Relaxed structures: SiSn

One point defect at a time was put into SiSn: Sn-on-Si antisite (site 2 of 3); Sn vacancy (site 3 of 3); Si-on-Sn antisite (site 3 of 3). The perfect cell has 30 atoms. Its lattice was held, and the atoms relaxed.

SiSn (Imm2), relaxed in LDA (VASP):
{"group": "Imm2", "cell": {"a": 4.172, "b": 4.221, "c": 17.886}, "sites": [["Si", "2a", 0, 0, 0.5049], ["Si", "2a", 0, 0, 0.8375], ["Si", "2b", 0, 0.5, 0.074], ["Sn", "2a", 0, 0, 0.1565], ["Sn", "2b", 0, 0.5, 0.4216], ["Sn", "2b", 0, 0.5, 0.7556]]}

A neutral Sn-on-Si antisite (site 2 of 3) in SiSn (Imm2), 30-atom cell, relaxed in LDA (VASP):
30
Lattice="-4.2213 -8.3448 0 8.4427 -4.1724 0 -2.1107 6.2586 8.9431" pbc="T T T"
Si 2.099 -10.596 0.017
Si 2.122 -6.093 0.017
Si -2.111 -6.259 0.075
Si 6.333 -6.311 0.086
Si 2.11 -2.034 0.086
Si -2.162 -8.316 1.317
Sn 2.111 -8.345 1.348
Si 6.305 -4.252 1.316
Si -2.06 -4.201 1.317
Si 2.137 -4.093 1.316
Sn 0.043 -4.171 2.781
Sn 4.221 -4.172 2.805
Sn -0.043 -0.002 2.781
Sn 4.379 -8.353 2.893
Sn -0.158 -8.337 2.893
Sn 0 -6.22 4.588
Sn 4.262 -6.241 4.598
Sn 0 -2.086 4.555
Sn 4.181 -2.104 4.598
Sn 0 2.047 4.588
Si 2.13 -6.281 6.016
Si -2.13 2.108 6.016
Si 2.111 2.086 6.03
Si -2.077 -2.064 6.059
Si 2.077 -2.109 6.059
Sn -2.134 -4.179 7.52
Sn 2.113 -4.213 7.526
Sn -2.113 0.041 7.526
Sn 2.134 0.007 7.52
Sn -2.111 4.172 7.542

A neutral Sn vacancy (site 3 of 3) in SiSn (Imm2), 30-atom cell, relaxed in LDA (VASP):
29
Lattice="-4.2213 -8.3448 0 8.4427 -4.1724 0 -2.1107 6.2586 8.9431" pbc="T T T"
Si 2.22 -6.403 0.043
Si -2.106 -8.336 1.239
Si -2.064 -4.234 1.233
Si 2.133 -4.236 1.202
Si 6.452 -4.242 1.233
Si 2.178 -8.485 1.28
Sn 0.018 -8.406 2.721
Sn 4.28 -4.396 2.686
Sn 4.28 -8.952 2.794
Sn 0.047 -4.143 2.759
Sn 0.062 0.511 2.81
Sn 0.096 -1.875 4.444
Sn 4.181 -6.608 4.479
Sn 4.454 -2.224 4.474
Sn -0.174 -6.302 4.584
Sn -1.393 2.167 5.836
Si -2.069 -2.167 5.907
Si 2.255 -2.124 5.928
Si 1.675 2.014 5.866
Si 2.059 -6.475 6.068
Sn -2.152 -4.277 7.409
Sn 2.145 -4.248 7.422
Sn -1.984 -0.087 7.433
Sn 2.214 -0.005 7.437
Si -2.024 4.146 7.505
Si -0.016 -4.269 8.913
Si 4.427 -0.062 8.877
Si -4.132 -0.026 8.9
Si -0.09 4.185 8.913

A neutral Si-on-Sn antisite (site 3 of 3) in SiSn (Imm2), 30-atom cell, relaxed in LDA (VASP):
30
Lattice="-4.2213 -8.3448 0 8.4427 -4.1724 0 -2.1107 6.2586 8.9431" pbc="T T T"
Si 2.078 -10.431 0.089
Si -2.111 -6.259 0.072
Si 2.143 -6.258 0.089
Si -2.156 -8.348 1.297
Si 2.111 -8.345 1.329
Si -2.065 -4.17 1.297
Si 6.342 -4.197 1.298
Si 2.1 -4.148 1.298
Sn -0.03 -8.365 2.774
Sn 4.251 -8.324 2.774
Sn 0.023 -4.206 2.822
Sn 4.221 -4.172 2.799
Sn -0.023 0.034 2.822
Sn 0.016 -6.308 4.602
Sn 4.178 -6.272 4.596
Sn 0 -2.086 4.559
Sn 4.264 -2.073 4.596
Sn -0.016 2.136 4.602
Si 2.116 -2.125 6.021
Si -2.116 -2.048 6.021
Si 2.111 2.086 6.046
Si 2.101 -6.42 6.145
Si -2.101 2.247 6.145
Sn 2.09 -4.224 7.535
Sn -2.162 -4.146 7.536
Sn 2.162 -0.026 7.536
Sn -2.09 0.052 7.535
Si -2.111 4.172 7.557
Si 4.363 -0.009 8.94
Si -0.142 4.182 8.94
